Relaxed structures: Hf2Nb3TiC6

Films of Hf2Nb3TiC6 with (100) faces were cut to different thicknesses. Each has the bulk's composition, and bare surfaces. Indices refer to the conventional cell of the ordered crystal (C2/m). The in-plane lattice was held at the bulk's, and all atoms relaxed.

The (100) surface of Hf2Nb3TiC6 (C2/m), 4.8 Å film, relaxed in r2SCAN:
12
Lattice="9.0292 0 0 0 3.1849 0 0 0 16.2003" pbc="T T F"
C 2.329 0 6.542
C 6.697 0 6.551
Hf 9.015 0 6.555
Nb 4.567 0 6.732
C 9.009 1.592 8.034
Nb 2.271 1.592 8.1
Ti 6.785 1.592 8.1
C 4.561 1.592 8.166
Nb 9.003 0 9.469
Hf 4.556 0 9.645
C 6.874 0 9.649
C 2.212 0 9.659

The (100) surface of Hf2Nb3TiC6 (C2/m), 4.8 Å film, relaxed in PBEsol:
12
Lattice="8.9635 0 0 0 3.1622 0 0 0 16.2003" pbc="T T F"
C 2.315 0 6.547
C 6.651 0 6.563
Hf 8.951 0 6.552
Nb 4.527 0 6.738
C 8.946 1.581 8.036
Nb 2.254 1.581 8.1
Ti 6.736 1.581 8.1
C 4.526 1.581 8.164
Nb 8.945 0 9.462
Hf 4.52 0 9.649
C 6.82 0 9.637
C 2.194 0 9.653

The (100) surface of Hf2Nb3TiC6 (C2/m), 14.3 Å film, relaxed in r2SCAN:
36
Lattice="9.0292 0 0 0 3.1849 0 0 0 25.7024" pbc="T T F"
C 2.303 0 6.532
Nb 4.616 0 6.64
C 6.717 0 6.573
Hf 8.994 0 6.563
Nb 2.289 1.592 7.922
C 4.569 1.592 8.016
Ti 6.782 1.592 8.047
C 9.014 1.592 8.013
Nb 0.015 0 9.645
C 2.24 0 9.638
Hf 4.543 0 9.67
C 6.827 0 9.664
Nb 6.838 1.592 11.23
Hf 2.243 1.592 11.252
C 4.553 1.592 11.29
C 9.026 1.592 11.274
C 6.826 0 12.813
Ti 0.027 0 12.851
C 2.256 0 12.89
Nb 4.541 0 12.851
C 0.057 1.592 14.428
C 4.529 1.592 14.412
Nb 2.244 1.592 14.472
Hf 6.839 1.592 14.45
C 2.256 0 16.039
Hf 4.54 0 16.033
Nb 0.038 0 16.057
C 6.842 0 16.064
C 0.068 1.592 17.689
Ti 2.301 1.592 17.656
C 4.513 1.592 17.687
Nb 6.794 1.592 17.781
Hf 0.088 0 19.14
C 2.365 0 19.129
Nb 4.467 0 19.062
C 6.779 0 19.17

The (100) surface of Hf2Nb3TiC6 (C2/m), 14.3 Å film, relaxed in PBEsol:
36
Lattice="8.9635 0 0 0 3.1622 0 0 0 25.7024" pbc="T T F"
C 2.299 0 6.566
C 6.67 0 6.613
Hf 8.933 0 6.598
Nb 4.561 0 6.682
Nb 2.267 1.581 7.986
C 4.531 1.581 8.054
Ti 6.732 1.581 8.085
C 8.949 1.581 8.056
Nb 0.01 0 9.668
C 2.225 0 9.655
Hf 4.51 0 9.691
C 6.775 0 9.676
Nb 6.781 1.581 11.242
Hf 2.23 1.581 11.27
C 4.523 1.581 11.303
C 8.959 1.581 11.289
C 6.777 0 12.81
Ti 0.026 0 12.851
C 2.239 0 12.892
Nb 4.508 0 12.851
C 0.057 1.581 14.414
C 4.494 1.581 14.399
Hf 6.786 1.581 14.433
Nb 2.236 1.581 14.461
Nb 0.043 0 16.034
C 2.242 0 16.026
Hf 4.507 0 16.012
C 6.792 0 16.048
C 0.067 1.581 17.646
Ti 2.285 1.581 17.618
C 4.485 1.581 17.648
Nb 6.749 1.581 17.717
Nb 4.456 0 19.02
Hf 0.083 0 19.104
C 2.347 0 19.09
C 6.718 0 19.136
